Relaxed structures: CO2

Hydrostatic pressure was applied to CO2. The atoms and the lattice relaxed at each pressure.

CO2 (P42/mnm), relaxed in PBEsol+D3(BJ) (GPAW):
{"group": "P4_2/mnm", "cell": {"a": 4.349, "c": 4.548}, "sites": [["C", "2a", 0, 0, 0], ["O", "4f", 0.19, 0.19, 0]]}

CO2 (P42/mnm), at 1 GPa, relaxed in LDA (SIESTA):
{"group": "P4_2/mnm", "cell": {"a": 3.852, "c": 4.426}, "sites": [["C", "2a", 0, 0, 0], ["O", "4f", 0.2162, 0.2162, 0]]}

CO2 (P42/mnm), at 3 GPa, relaxed in LDA (SIESTA):
{"group": "P4_2/mnm", "cell": {"a": 3.787, "c": 4.331}, "sites": [["C", "2a", 0, 0, 0], ["O", "4f", 0.2196, 0.2196, 0]]}

CO2 (P42/mnm), at 4 GPa, relaxed in PBEsol+D3(BJ) (GPAW):
{"group": "P4_2/mnm", "cell": {"a": 3.909, "c": 4.379}, "sites": [["C", "2a", 0, 0, 0], ["O", "4f", 0.211, 0.211, 0]]}
